Relaxed structures: MoFe2Al

Films of MoFe2Al with (110) faces were cut to different thicknesses. Each has the bulk's composition, and bare surfaces. The in-plane lattice was held at the bulk's, and all atoms relaxed.

The (110) surface of MoFe2Al (Fm-3m), 4.1 Å film, spin-polarized, not the ground state, relaxed in PBEsol:
8
Lattice="4.0881 0 0 0 5.7814 0 0 0 15.0439" pbc="T T F"
Al 2.044 0 6.308
Fe 0 1.454 6.607
Fe 0 4.327 6.607
Mo 2.044 2.891 6.662
Mo 0 0 8.382
Fe 2.044 1.437 8.437
Fe 2.044 4.345 8.437
Al 0 2.891 8.736

The (110) surface of MoFe2Al (Fm-3m), 6.1 Å film, spin-polarized, not the ground state, relaxed in PBEsol:
12
Lattice="4.0881 0 0 0 5.7814 0 0 0 17.0878" pbc="T T F"
Al 2.044 0 6.32
Fe 0 1.447 6.634
Mo 2.044 2.891 6.558
Fe 0 4.335 6.634
Mo 0 0 8.544
Fe 2.044 1.448 8.544
Al 0 2.891 8.544
Fe 2.044 4.333 8.544
Fe 0 1.447 10.454
Mo 2.044 2.891 10.53
Fe 0 4.335 10.454
Al 2.044 0 10.768

The (110) surface of MoFe2Al (Fm-3m), 8.2 Å film, spin-polarized, not the ground state, relaxed in PBEsol:
16
Lattice="4.0881 0 0 0 5.7814 0 0 0 19.1317" pbc="T T F"
Al 2.044 0 6.317
Fe 0 1.454 6.625
Mo 2.044 2.891 6.557
Fe 0 4.328 6.625
Mo 0 0 8.477
Fe 2.044 1.451 8.521
Fe 2.044 4.331 8.521
Al 0 2.891 8.587
Al 2.044 0 10.545
Fe 0 1.44 10.611
Fe 0 4.342 10.611
Mo 2.044 2.891 10.655
Fe 2.044 1.437 12.507
Fe 2.044 4.344 12.507
Mo 0 0 12.575
Al 0 2.891 12.814

The (110) surface of MoFe2Al (Fm-3m), 10.2 Å film, spin-polarized, not the ground state, relaxed in PBEsol:
20
Lattice="4.0881 0 0 0 5.7814 0 0 0 21.1756" pbc="T T F"
Al 2.044 0 6.311
Fe 0 1.46 6.64
Mo 2.044 2.891 6.556
Fe 0 4.321 6.64
Mo 0 0 8.466
Fe 2.044 1.447 8.545
Fe 2.044 4.334 8.545
Al 0 2.891 8.584
Al 2.044 0 10.588
Fe 0 1.445 10.588
Mo 2.044 2.891 10.588
Fe 0 4.337 10.588
Fe 2.044 1.447 12.63
Al 0 2.891 12.592
Fe 2.044 4.334 12.63
Mo 0 0 12.709
Fe 0 1.46 14.535
Fe 0 4.321 14.535
Mo 2.044 2.891 14.62
Al 2.044 0 14.865
